Crystal record: TiCo5 (F-43m)

TiCo5 was modelled from HfCo5 (F-43m) by replacing Hf by Ti.

Method
Our DFT code relaxed the cell in r2SCAN, with our DFT code's soft PAW datasets, plane waves to 500 eV, Gaussian smearing of 0.1 eV. A copy was also relaxed with the machine-learned potential PET-OMat-S.

Computing times, on virtual CPUs of a shared AMD EPYC server
Method | k-points | One run
r2SCAN (our DFT code) | 10×10×10 | 97 s on 1 CPU
LAK (VASP) | 10×10×10 | not given
PET-OMat-S | n/a | under 1 s on 1 CPU
PBEsol+DMFT (w2dynamics) | 16×16×16 | not given
One run is the wall time to compute the 6-atom cell from scratch, at fixed geometry with those k-points, plus any analysis of its bands, orbitals and charges, which differs between methods. DMFT's k-points and times are for primitive cells, which can have fewer atoms, and one run covers its bands and all the iterations of its loop.

r2SCAN tends to overstate a metal's moments. The spins were started parallel, and another order may lie lower.

Structure
The crystal is cubic (F-43m). Its primitive cell in POSCAR format:
TiCo5
1.0
0 3.284 3.284
3.284 0 3.284
3.284 3.284 0
Co Ti
5 1
Direct
0.75 0.75 0.75
0.3753 0.8741 0.3753
0.3753 0.3753 0.8741
0.3753 0.3753 0.3753
0.8741 0.3753 0.3753
0 0 0

Stability
At 0 K, PBEsol in our DFT code finds no imaginary vibration at the zone centre.

Properties
Property | Method and value
Formation energy (eV/atom) | PET-OMat-S gives −0.097
Volume per atom (Å³) | PET-OMat-S gives 11.96
Bulk modulus (GPa) | PET-OMat-S gives 168

The hybrid HSE06 in our DFT code has no result, as its electronic state failed the program's own checks. The hybrid HISS in our DFT code has no result, as its electronic state failed the program's own checks. Dynamical mean-field theory (PBEsol+DMFT in w2dynamics; U = 7.3 eV and J = 0.88 eV on Co d; U = 3.7 eV and J = 0.57 eV on Ti d) describes the paramagnet at 600 K. Such results depend on U and J. The paramagnet is a metal whose quasiparticles are damped, so its mass enhancement is rough. It has a mass enhancement of 2.7 and unscreened d moments of up to 1.4 μB.